Orthorhombic TlSbS3 from first principles

This crystal was modelled from TlTaS3 (Pnma) by replacing Ta by Sb.

Method
Structure relaxed by r2SCAN in the program VASP. Relaxed separately: PBE (VASP) and the machine-learned potential MACE-MPA-0.

Computing times, on virtual CPUs of a shared server
Method | k-points | One run
r2SCAN (VASP) | 3×9×2 | not given
r2SCAN (GPAW) | 3×9×2 | 31 min on 8 CPUs
PBE (VASP) | 3×9×2 | not given
LAK (VASP) | 3×9×2 | not given
MACE-MPA-0 | n/a | under 1 s on 1 CPU
One run is the wall time to compute the 20-atom cell from scratch, at fixed geometry with those k-points, plus any analysis of its bands, orbitals and charges, which differs between methods.

The density of states is a broadened average over interpolated bands, and can be 20% or more from the value at the Fermi level itself. The formation energy's elemental references include the S8 molecule.

Properties
Method | Formation energy (eV/atom) | Volume per atom (Å³) | Bulk modulus (GPa) | Density of states within 0.4 eV of E_F (states/eV per atom)
r2SCAN | −0.231 | 24.91 | n/a | 0.23
PBE | −0.125 | 25.84 | n/a | 0.34
MACE-MPA-0 | −0.138 | 25.41 | 18 | n/a

It has no band gap in r2SCAN, and the states at the Fermi level are mainly S p.

Stability
At 0 K, MACE-MPA-0 finds no imaginary vibration in a supercell of 40 atoms.

Structure
The crystal is orthorhombic (Pnma). Its primitive cell in extended XYZ format, in Å:
20
Lattice="8.8487 0 0 0 3.732 0 0 0 15.0872" pbc="T T T"
S 4.691 0.933 1.454
S 4.157 2.799 13.633
S 0.267 0.933 6.089
S 8.582 2.799 8.998
S 6.761 0.933 11.992
S 2.087 2.799 3.095
S 2.337 0.933 10.639
S 6.512 2.799 4.448
S 5.963 0.933 7.635
S 2.886 2.799 7.452
S 1.539 0.933 14.995
S 7.31 2.799 0.092
Sb 5.909 0.933 14.21
Sb 2.939 2.799 0.877
Sb 1.485 0.933 8.421
Sb 7.364 2.799 6.666
Tl 4.823 2.799 10.239
Tl 4.026 0.933 4.848
Tl 0.399 2.799 12.391
Tl 8.45 0.933 2.696